Relaxed structures: BiMnSe3

Films of BiMnSe3 were cut with (010) or (100) faces. Each has the bulk's composition, and bare surfaces. Indices refer to the conventional cell of the ordered crystal (P21/m). The in-plane lattice was held at the bulk's, and all atoms relaxed.

The (010) surface of BiMnSe3 (P21/m), 12.7 Å film, spin-polarized, relaxed in PBEsol:
35
Lattice="10.5939 0.0012 0 -0.1499 5.9821 0 0 0 23.9131" pbc="T T F"
Se 9.86 1.427 6.045
Se 6.22 2.771 6.465
Se 3.926 0.513 6.696
Bi 8.815 3.84 6.683
Mn 5.052 4.645 7.256
Bi 1.197 1.337 7.887
Se 0.818 4.572 8.048
Mn 5.26 1.622 8.437
Se 6.697 5.703 8.532
Se 3.687 3.469 8.699
Bi 9.346 4.338 9.837
Se 9.864 1.431 9.997
Se 6.671 2.618 10.18
Mn 5.249 4.581 10.245
Se 3.946 0.579 10.25
Bi 1.228 1.245 11.957
Mn 5.373 1.59 11.957
Se 3.916 3.546 11.957
Se 0.81 4.406 11.957
Se 6.688 5.566 11.957
Se 3.946 0.579 13.663
Se 6.671 2.618 13.733
Mn 5.249 4.581 13.668
Se 9.864 1.431 13.916
Bi 9.346 4.338 14.076
Se 3.687 3.469 15.214
Se 6.697 5.703 15.381
Mn 5.26 1.622 15.476
Se 0.818 4.572 15.865
Bi 1.197 1.337 16.026
Mn 5.052 4.645 16.657
Se 3.926 0.513 17.217
Bi 8.815 3.84 17.23
Se 6.22 2.771 17.448
Se 9.86 1.427 17.868

The (100) surface of BiMnSe3 (P21/m), 12.0 Å film, spin-polarized, relaxed in PBEsol:
20
Lattice="3.6381 0 0 0 10.5939 0 0 0 23.9752" pbc="T T F"
Se 0.91 2.89 6.494
Se 0.91 9.412 7.019
Mn 2.729 4.119 7.69
Bi 2.729 0.801 7.801
Se 0.91 5.687 8.185
Bi 0.91 8.432 9.651
Se 2.729 3.139 9.998
Mn 0.91 4.734 10.456
Se 2.729 10.353 10.485
Se 2.729 6.295 11.157
Se 0.91 3.998 12.818
Mn 2.729 5.559 13.52
Se 0.91 10.534 13.49
Se 0.91 7.153 13.977
Bi 2.729 1.86 14.324
Se 2.729 4.605 15.791
Bi 0.91 9.492 16.174
Mn 0.91 6.173 16.285
Se 2.729 0.881 16.956
Se 2.729 7.403 17.481
